BaGa5 (P6/mmm)

BaGa5 was built from BaSn5 (P6/mmm) by replacing Sn by Ga.

Structure relaxed by PBEsol in the program GPAW. Relaxed separately: the machine-learned potential MACE-MPA-0, r2SCAN (GPAW) and PBE (VASP).

Computing times, on virtual CPUs of a shared server
Method | k-points | One run
PBEsol (GPAW) | 8×8×5 | 45 s on 2 CPUs
PBE (VASP) | 8×8×5 | not given
r2SCAN (GPAW) | 8×8×5 | 93 s on 2 CPUs
MACE-MPA-0 | n/a | under 1 s on 1 CPU
One run is the wall time to compute the 6-atom cell from scratch, at fixed geometry with those k-points, plus any analysis of its bands, orbitals and charges, which differs between methods.

The density of states is a broadened average over interpolated bands, and can be 20% or more from the value at the Fermi level itself.

Property | Method and value
Formation energy (eV/atom) | PBEsol gives −0.320, MACE-MPA-0 gives −0.297, PBE gives −0.299
Volume per atom (Å³) | PBEsol gives 21.96, MACE-MPA-0 gives 23.48, r2SCAN gives 22.52, PBE gives 23.19
Bulk modulus (GPa) | MACE-MPA-0 gives 40
Density of states at E_F (states/eV per atom) | PBEsol gives 0.47, r2SCAN gives 0.42, PBE gives 0.50
Highest phonon at Γ (cm⁻¹) | PBEsol gives 172, MACE-MPA-0 gives 145, r2SCAN gives 169

It has no band gap in PBEsol, and the states at the Fermi level are mainly Ga p.

At 0 K, PBEsol finds no imaginary vibration at the zone centre, though MACE-MPA-0 finds a vibration that is very soft or unstable.

The crystal is hexagonal, P6/mmm (No. 191), with a = 4.585 Å, c = 7.235 Å. Its sites are Ga 4h (1/3, 2/3, 0.189), 1a (0, 0, 0); Ba 1b (0, 0, 1/2).